Crystal record: CdCu4S5 (R3m)

This crystal was built from CdZn4S5 (R3m; itself made from ZnS by substitution) by replacing Zn by Cu.

How was it computed?
VASP relaxed the cell in PBEsol, with PBE PAW potentials (S, Cu, Cd), a 500 eV cutoff, Gaussian smearing of 0.1 eV. A copy was also relaxed with the machine-learned potential PET-MAD-S 1.6.

Computing times, on virtual CPUs of a shared server
Method | k-points | One run
PBEsol (VASP) | 10×10×10 | 4.7 min on 6 CPUs
PET-MAD-S 1.6 | n/a | under 1 s on 1 CPU
One run is the wall time to compute the 10-atom cell from scratch, at fixed geometry with those k-points, plus any analysis of its bands, orbitals and charges, which differs between methods.

The density of states is a broadened average over interpolated bands, and can be 20% or more from the value at the Fermi level itself. The formation energy's elemental references include the S8 molecule.

Where are the atoms?
data_CdCu4S5
_symmetry_space_group_name_H-M 'R3m'
_symmetry_Int_Tables_number 160
_cell_length_a 3.667
_cell_length_b 3.667
_cell_length_c 46.909
_cell_angle_alpha 90
_cell_angle_beta 90
_cell_angle_gamma 120
loop_
_atom_site_label
_atom_site_fract_x
_atom_site_fract_y
_atom_site_fract_z
S1 0 0 0.6877
S2 0 0 0.0843
S3 0 0 0.4806
S4 0 0 0.2105
S5 0 0 0.9573
Cu1 0 0 0.7352
Cu2 0 0 0.1316
Cu3 0 0 0.5286
Cu4 0 0 0.0045
Cd1 0 0 0.2631

What does the calculation predict?
Formation energy (eV/atom): PBEsol gives −0.243, PET-MAD-S 1.6 gives −0.343
Volume per atom (Å³): PBEsol gives 18.21, PET-MAD-S 1.6 gives 18.63
Bulk modulus (GPa): PET-MAD-S 1.6 gives 81
Density of states at E_F (states/eV per atom): PBEsol gives 0.71

It has no band gap in PBEsol, and the states at the Fermi level are mainly Cu d and S p.

What is known of its stability?
At 0 K, PET-MAD-S 1.6 finds no imaginary vibration in a supercell of 40 atoms.